Relaxed structures from a DFT study of 3C-SiC (F-43m) with In on 1.56% of the C sites (7.6×10²⁰ cm⁻³); periodic array of neutral dopants, at the undoped r2SCAN lattice

They can include metastable forms, forms that only their symmetry keeps from distorting, and reference structures, such as a clean host or a free molecule. Many lattices were held, and may come from another functional.

A doped cell (63 C, 1 In and 64 Si atoms, net moment 1.1 μB), relaxed in r2SCAN on the undoped crystal's lattice:
128
Lattice="0 8.7134 8.7134 8.7134 0 8.7134 8.7134 8.7134 0" pbc="T T T"
Si 4.357 4.357 0.002
C 3.27 3.271 1.092
C 5.443 5.443 1.092
C 1.097 1.158 1.158
C 7.555 7.616 1.158
Si -0.002 2.21 2.21
Si 4.357 2.179 2.179
Si 2.181 4.357 2.178
Si 6.534 4.356 2.179
Si 4.357 6.533 2.178
Si 8.71 6.532 2.19
Si 6.503 8.715 2.21
Si 10.895 8.717 2.19
C 3.27 1.092 3.271
C 1.095 3.268 3.268
C 5.446 3.268 3.268
C 3.27 5.443 3.264
C 7.621 5.443 3.271
C 5.446 7.619 3.268
C 9.803 7.624 3.267
C 7.621 9.806 3.273
Si -0.002 4.325 4.325
Si 4.388 8.715 4.325
Si 4.357 0.002 4.357
Si 2.181 2.178 4.357
Si 6.534 2.179 4.356
Si 4.357 4.356 4.356
Si 8.711 4.357 4.357
Si 6.535 6.533 4.357
Si 10.893 6.533 4.358
Si 8.712 8.715 4.358
Si 6.535 10.892 4.357
C 5.443 1.092 5.443
C 3.27 3.264 5.443
C 7.621 3.271 5.443
C 1.097 5.377 5.377
C 5.449 5.443 5.443
C 9.802 5.445 5.445
C 3.336 7.616 5.377
C 7.624 7.623 5.445
C 11.981 7.625 5.445
C 5.451 9.806 5.442
C 9.803 9.803 5.445
C 7.621 11.976 5.442
Si 4.357 2.178 6.533
Si 8.71 2.19 6.532
Si 6.535 4.357 6.533
Si 10.893 4.358 6.533
Si 4.368 6.532 6.532
Si 8.713 6.535 6.535
Si 13.068 6.533 6.533
Si 6.537 8.715 6.533
Si 10.892 8.714 6.535
Si 15.237 8.717 6.532
Si 4.388 10.923 6.533
Si 8.712 10.89 6.533
Si 6.503 13.038 6.533
Si 10.895 13.059 6.532
C 7.555 1.158 7.616
C 5.446 3.268 7.619
C 9.803 3.267 7.624
C 3.336 5.377 7.616
C 7.624 5.445 7.623
C 11.981 5.445 7.625
In 1.089 7.624 7.624
C 5.445 7.624 7.624
C 9.803 7.624 7.624
C 14.16 7.624 7.624
C 7.624 9.803 7.625
C 11.981 9.803 7.623
C 3.336 9.871 7.632
C 5.446 11.981 7.63
C 9.803 11.981 7.624
C 7.555 14.09 7.632
Si 6.503 2.21 8.715
Si 10.895 2.19 8.717
Si 4.388 4.325 8.715
Si 8.712 4.358 8.715
Si 6.537 6.533 8.715
Si 10.892 6.535 8.714
Si 15.237 6.532 8.717
Si 4.368 8.717 8.717
Si 8.713 8.714 8.714
Si 13.068 8.715 8.715
Si 6.535 10.892 8.716
Si 10.893 10.89 8.715
Si 8.71 13.059 8.717
Si 17.198 8.942 8.942
Si 11.12 15.02 8.942
C 7.621 3.273 9.806
C 5.451 5.442 9.806
C 9.803 5.445 9.803
C 7.624 7.625 9.803
C 11.981 7.623 9.803
C 5.449 9.805 9.805
C 9.802 9.803 9.803
C 14.154 9.806 9.806
C 7.621 11.978 9.805
C 11.984 11.976 9.806
C 3.336 7.632 9.871
C 9.795 14.09 9.871
Si 6.535 4.357 10.892
Si 4.388 6.533 10.923
Si 8.712 6.533 10.89
Si 6.535 8.716 10.892
Si 10.893 8.715 10.89
Si 8.711 10.892 10.892
Si 13.07 10.892 10.892
Si 10.893 13.038 10.923
C 7.621 5.442 11.976
C 5.446 7.63 11.981
C 9.803 7.624 11.981
C 7.621 9.805 11.978
C 11.984 9.806 11.976
C 9.797 11.981 11.981
C 14.159 11.981 11.981
C 11.984 14.156 11.986
Si 6.503 6.533 13.038
Si 10.893 10.923 13.038
Si 10.895 6.532 13.059
Si 8.71 8.717 13.059
Si 13.07 13.07 13.07
C 7.555 7.632 14.09
C 9.795 9.871 14.09
C 11.984 11.986 14.156
C 14.154 14.156 14.156
Si 11.12 8.942 15.02
Si 17.198 15.02 15.02
